Relaxed structures: Zn4Te3S

Biaxial strain was applied to Zn4Te3S in the (001) plane. Positive strain is tensile. Indices refer to the conventional cell of the ordered crystal (P-43m). The atoms and the rest of the lattice relaxed, so that the only stress is the imposed one.

Zn4Te3S (P-43m), -0.8% biaxial strain in the (001) plane, relaxed in PBEsol (VASP):
{"group": "P-42m", "cell": {"a": 5.846, "c": 5.946}, "sites": [["S", "1d", 0.5, 0.5, 0], ["Te", "1a", 0, 0, 0], ["Te", "2f", 0, 0.5, 0.5], ["Zn", "4n", 0.2664, 0.2664, 0.2338]]}

Zn4Te3S (P-43m), -1.6% biaxial strain in the (001) plane, relaxed in PBEsol (VASP):
{"group": "P-42m", "cell": {"a": 5.799, "c": 5.999}, "sites": [["S", "1d", 0.5, 0.5, 0], ["Te", "1a", 0, 0, 0], ["Te", "2f", 0, 0.5, 0.5], ["Zn", "4n", 0.2666, 0.2666, 0.2339]]}

Zn4Te3S (P-43m), -2.4% biaxial strain in the (001) plane, relaxed in PBEsol (VASP):
{"group": "P-42m", "cell": {"a": 5.752, "c": 6.05}, "sites": [["S", "1d", 0.5, 0.5, 0], ["Te", "1a", 0, 0, 0], ["Te", "2f", 0, 0.5, 0.5], ["Zn", "4n", 0.2668, 0.2668, 0.234]]}

Zn4Te3S (P-43m), -2.4% biaxial strain in the (001) plane, other dimensions held, relaxed in PBEsol (VASP):
{"group": "P-42m", "cell": {"a": 5.752, "c": 5.894}, "sites": [["S", "1d", 0.5, 0.5, 0], ["Te", "1a", 0, 0, 0], ["Te", "2f", 0, 0.5, 0.5], ["Zn", "4n", 0.2669, 0.2669, 0.2335]]}
